Computed properties of TaNb2S6 (Cm)

This crystal was modelled from TaS2 (R3m) by replacing 66.7% of the Ta by Nb in an ordered pattern.

The geometry is from r2SCAN+D3(BJ) (500 eV cutoff) under symmetry constraints. Values from the hybrid HSE06+D3(BJ) and rVV10 follow a separate relaxation.

Computing times, on virtual CPUs of a shared AMD EPYC server
Method | k-points | One run
r2SCAN+D3(BJ) | 7×7×5 | 90 s on 1 CPU
rVV10 | 7×7×5 | 59 s on 1 CPU
HSE06+D3(BJ) | 7×7×5 | 96 s on 6 CPUs
One run is the wall time to compute the 9-atom cell from scratch, at fixed geometry with those k-points, plus any analysis of its bands, orbitals and charges, which differs between methods.

The formation energy's elemental references include the S8 molecule. HSE06+D3(BJ): In tests on layered crystals, this functional made a layer's own lattice about 1% too small, and put the layers about 3% too close. HSE06+D3(BJ) tends to make a metal's bands too wide and its moments too large, so a GGA is often nearer to measurement. The density of states is a broadened average over interpolated bands, and can be 20% or more from the value at the Fermi level itself.

data_TaNb2S6
_symmetry_space_group_name_H-M 'Cm'
_symmetry_Int_Tables_number 8
_cell_length_a 5.764
_cell_length_b 9.984
_cell_length_c 6.38
_cell_angle_alpha 90
_cell_angle_beta 107.56
_cell_angle_gamma 90
loop_
_atom_site_label
_atom_site_fract_x
_atom_site_fract_y
_atom_site_fract_z
S1 0.4158 0.1658 0.745
S2 0.9131 0 0.745
S3 0.0862 0.3342 0.2555
S4 0.0835 0 0.2556
Nb1 0.1666 0.1667 0.9998
Ta1 0.6667 0 0.9998

Formation energy (eV/atom): r2SCAN+D3(BJ) gives −1.282, HSE06+D3(BJ) gives −1.270, rVV10 gives −1.163
Volume per atom (Å³): r2SCAN+D3(BJ) gives 19.45, HSE06+D3(BJ) gives 18.12, rVV10 gives 20.04
Bulk modulus (GPa): rVV10 gives 52
Density of states within 0.4 eV of E_F (states/eV per atom): r2SCAN+D3(BJ) gives 0.67, HSE06+D3(BJ) gives 0.57, rVV10 gives 0.71

It has no band gap in r2SCAN+D3(BJ), and the states at the Fermi level are mainly Nb d, Ta d and S p. It has none in HSE06+D3(BJ) either.

At 0 K, r2SCAN+D3(BJ) finds no imaginary vibration at the zone centre, though HSE06+D3(BJ) finds it unstable, with imaginary vibration at the zone centre (down to 94i cm⁻¹).